Relaxed structures: LaIr2Ga2

One point defect at a time was put into LaIr2Ga2: Ga vacancy; La-on-Ga antisite. The perfect cell has 25 atoms. Its lattice was held, and the atoms relaxed.

A neutral Ga vacancy in LaIr2Ga2 (I4/mmm), 25-atom cell, relaxed in r2SCAN:
{"group": "I4", "cell": {"a": 9.626, "c": 10.161}, "sites": [["Ga", "2a", 0, 0, 0.5701], ["Ga", "8c", 0.1009, 0.6993, 0.0692], ["Ga", "8c", 0.1106, 0.6965, 0.3344], ["Ir", "4b", 0, 0.5, 0.4495], ["Ir", "8c", 0.0908, 0.1809, 0.9473], ["Ir", "8c", 0.0941, 0.2014, 0.4486], ["La", "2a", 0, 0, 0.2028], ["La", "8c", 0.103, 0.6987, 0.7008]]}

A neutral Ga vacancy in LaIr2Ga2 (I4/mmm), 25-atom cell, relaxed in PBEsol:
{"group": "I4", "cell": {"a": 9.522, "c": 10.119}, "sites": [["Ga", "2a", 0, 0, 0.5827], ["Ga", "8c", 0.1014, 0.7006, 0.0712], ["Ga", "8c", 0.1107, 0.6974, 0.3317], ["Ir", "4b", 0, 0.5, 0.4495], ["Ir", "8c", 0.0894, 0.1795, 0.9431], ["Ir", "8c", 0.093, 0.1995, 0.4508], ["La", "2a", 0, 0, 0.204], ["La", "8c", 0.1034, 0.6967, 0.7]]}

A neutral La-on-Ga antisite in LaIr2Ga2 (I4/mmm), 25-atom cell, relaxed in r2SCAN:
{"group": "I4", "cell": {"a": 9.626, "c": 10.161}, "sites": [["Ga", "2a", 0, 0, 0.5303], ["Ga", "8c", 0.1015, 0.6945, 0.0786], ["Ga", "8c", 0.1035, 0.6972, 0.3292], ["Ir", "4b", 0, 0.5, 0.4506], ["Ir", "8c", 0.1024, 0.2033, 0.9655], ["Ir", "8c", 0.1029, 0.2072, 0.4448], ["La", "2a", 0, 0, 0.1977], ["La", "2a", 0, 0, 0.81], ["La", "8c", 0.1037, 0.6894, 0.697]]}

A neutral La-on-Ga antisite in LaIr2Ga2 (I4/mmm), 25-atom cell, relaxed in PBEsol:
{"group": "I4", "cell": {"a": 9.522, "c": 10.119}, "sites": [["Ga", "2a", 0, 0, 0.5326], ["Ga", "8c", 0.1011, 0.6946, 0.0813], ["Ga", "8c", 0.1036, 0.6969, 0.3271], ["Ir", "4b", 0, 0.5, 0.4509], ["Ir", "8c", 0.1022, 0.2027, 0.9652], ["Ir", "8c", 0.1033, 0.2081, 0.4447], ["La", "2a", 0, 0, 0.1983], ["La", "2a", 0, 0, 0.8096], ["La", "8c", 0.1034, 0.6907, 0.696]]}
